Relaxed structures: SrGaSnH

In SrGaSnH, every Sr atom was replaced by Ca, Ba or Pb. Each began in the structure of SrGaSnH, and the atoms and the lattice relaxed within its symmetry.

SrGaSnH (P3m1), relaxed in LDA (GPAW):
{"group": "P3m1", "cell": {"a": 4.375, "c": 4.954}, "sites": [["Ga", "1b", "1/3", "2/3", 0.5941], ["H", "1b", "1/3", "2/3", 0.949], ["Sn", "1c", "2/3", "1/3", 0.4487], ["Sr", "1a", 0, 0, 0.9975]]}

CaGaSnH (P3m1), relaxed in PBE (VASP):
{"group": "P3m1", "cell": {"a": 4.39, "c": 4.965}, "sites": [["Ca", "1a", 0, 0, 0.9897], ["Ga", "1b", "1/3", "2/3", 0.6068], ["H", "1b", "1/3", "2/3", 0.9552], ["Sn", "1c", "2/3", "1/3", 0.4376]]}

CaGaSnH (P3m1), relaxed in LDA (GPAW):
{"group": "P3m1", "cell": {"a": 4.28, "c": 4.756}, "sites": [["Ca", "1a", 0, 0, 0.9878], ["Ga", "1b", "1/3", "2/3", 0.6013], ["H", "1b", "1/3", "2/3", 0.9679], ["Sn", "1c", "2/3", "1/3", 0.4323]]}

BaGaSnH (P3m1), relaxed in PBE (VASP):
{"group": "P3m1", "cell": {"a": 4.598, "c": 5.385}, "sites": [["Ba", "1a", 0, 0, 0.0081], ["Ga", "1b", "1/3", "2/3", 0.5952], ["H", "1b", "1/3", "2/3", 0.92], ["Sn", "1c", "2/3", "1/3", 0.466]]}

BaGaSnH (P3m1), relaxed in LDA (GPAW):
{"group": "P3m1", "cell": {"a": 4.487, "c": 5.165}, "sites": [["Ba", "1a", 0, 0, 0.0076], ["Ga", "1b", "1/3", "2/3", 0.5876], ["H", "1b", "1/3", "2/3", 0.9281], ["Sn", "1c", "2/3", "1/3", 0.4659]]}

PbGaSnH (P3m1), unstable to distortion according to a learned potential, relaxed in LDA (GPAW):
{"group": "P3m1", "cell": {"a": 4.379, "c": 4.788}, "sites": [["Ga", "1b", "1/3", "2/3", 0.6058], ["H", "1b", "1/3", "2/3", 0.9677], ["Pb", "1a", 0, 0, 0.9923], ["Sn", "1c", "2/3", "1/3", 0.4235]]}

PbGaSnH (P3m1), unstable to distortion according to a learned potential, relaxed in r2SCAN (GPAW):
{"group": "P3m1", "cell": {"a": 4.435, "c": 4.995}, "sites": [["Ga", "1b", "1/3", "2/3", 0.6029], ["H", "1b", "1/3", "2/3", 0.9456], ["Pb", "1a", 0, 0, 0.0084], ["Sn", "1c", "2/3", "1/3", 0.4324]]}

BaGaSnH (P3m1), held on the lattice of SrGaSnH, relaxed in PBE (VASP):
{"group": "P3m1", "cell": {"a": 4.49, "c": 5.171}, "sites": [["Ba", "1a", 0, 0, 0.0085], ["Ga", "1b", "1/3", "2/3", 0.5916], ["H", "1b", "1/3", "2/3", 0.9265], ["Sn", "1c", "2/3", "1/3", 0.4627]]}

BaGaSnH (P3m1), held on the lattice of SrGaSnH, relaxed in LDA (GPAW):
{"group": "P3m1", "cell": {"a": 4.377, "c": 4.945}, "sites": [["Ba", "1a", 0, 0, 0.0071], ["Ga", "1b", "1/3", "2/3", 0.5826], ["H", "1b", "1/3", "2/3", 0.9361], ["Sn", "1c", "2/3", "1/3", 0.4636]]}
